Relaxed structures: Sc2CO

One point defect at a time was put into Sc2CO: C vacancy; O vacancy; Sc vacancy. The perfect cell has 28 atoms. Its lattice was held, and the atoms relaxed.

A neutral C vacancy in Sc2CO (R-3m), 28-atom cell, relaxed in r2SCAN (VASP):
{"group": "R-3", "cell": {"a": 8.58, "c": 15.88}, "sites": [["C", "18f", 0.0514, 0.2425, 0.1667], ["O", "3a", 0, 0, 0], ["O", "18f", 0.0444, 0.236, 0.6667], ["Sc", "6c", 0, 0, 0.2469], ["Sc", "18f", 0.045, 0.2366, 0.9131], ["Sc", "18f", 0.0496, 0.2491, 0.4176]]}

A neutral C vacancy in Sc2CO (R-3m), 28-atom cell, relaxed in PBEsol (VASP):
{"group": "R-3", "cell": {"a": 8.499, "c": 15.739}, "sites": [["C", "18f", 0.0514, 0.809, 0.6667], ["O", "3b", 0, 0, 0.5], ["O", "18f", 0.0443, 0.808, 0.1668], ["Sc", "6c", 0, 0, 0.2526], ["Sc", "18f", 0.0451, 0.8085, 0.4136], ["Sc", "18f", 0.0496, 0.8007, 0.9172]]}

A neutral O vacancy in Sc2CO (R-3m), 28-atom cell, relaxed in r2SCAN (VASP):
{"group": "R-3", "cell": {"a": 8.58, "c": 15.88}, "sites": [["C", "3b", 0, 0, 0.5], ["C", "18f", 0.0477, 0.238, 0.166], ["O", "18f", 0.0473, 0.2371, 0.6665], ["Sc", "6c", 0, 0, 0.2451], ["Sc", "18f", 0.0447, 0.2364, 0.4198], ["Sc", "18f", 0.049, 0.2456, 0.9125]]}

A neutral O vacancy in Sc2CO (R-3m), 28-atom cell, relaxed in PBEsol (VASP):
{"group": "R-3", "cell": {"a": 8.499, "c": 15.739}, "sites": [["C", "3b", 0, 0, 0.5], ["C", "18f", 0.0473, 0.8098, 0.1659], ["O", "18f", 0.0478, 0.8101, 0.6664], ["Sc", "6c", 0, 0, 0.2457], ["Sc", "18f", 0.0443, 0.8082, 0.4192], ["Sc", "18f", 0.0493, 0.8025, 0.9126]]}

A neutral Sc vacancy in Sc2CO (R-3m), 28-atom cell, relaxed in r2SCAN (VASP):
{"group": "R3", "cell": {"a": 8.58, "c": 15.88}, "sites": [["C", "3a", 0, 0, 0.2112], ["C", "9b", 0.0508, 0.2505, 0.8792], ["C", "9b", 0.144, 0.7157, 0.2147], ["O", "3a", 0, 0, 0.7178], ["O", "9b", 0.041, 0.2348, 0.3801], ["O", "9b", 0.1221, 0.716, 0.7189], ["Sc", "3a", 0, 0, 0.4682], ["Sc", "9b", 0.0519, 0.236, 0.1278], ["Sc", "9b", 0.0532, 0.2438, 0.6291], ["Sc", "9b", 0.1395, 0.7153, 0.9623], ["Sc", "9b", 0.1448, 0.7132, 0.4683]]}

A neutral Sc vacancy in Sc2CO (R-3m), 28-atom cell, relaxed in PBEsol (VASP):
{"group": "R3", "cell": {"a": 8.499, "c": 15.739}, "sites": [["C", "3a", 0, 0, 0.7884], ["C", "9b", 0.0482, 0.8102, 0.4519], ["C", "9b", 0.133, 0.4154, 0.7877], ["O", "3a", 0, 0, 0.2824], ["O", "9b", 0.0496, 0.79, 0.9479], ["O", "9b", 0.1401, 0.4319, 0.2866], ["Sc", "3a", 0, 0, 0.5325], ["Sc", "9b", 0.0466, 0.8116, 0.1989], ["Sc", "9b", 0.0489, 0.8067, 0.7038], ["Sc", "9b", 0.1427, 0.4231, 0.037], ["Sc", "9b", 0.1484, 0.4312, 0.5389]]}
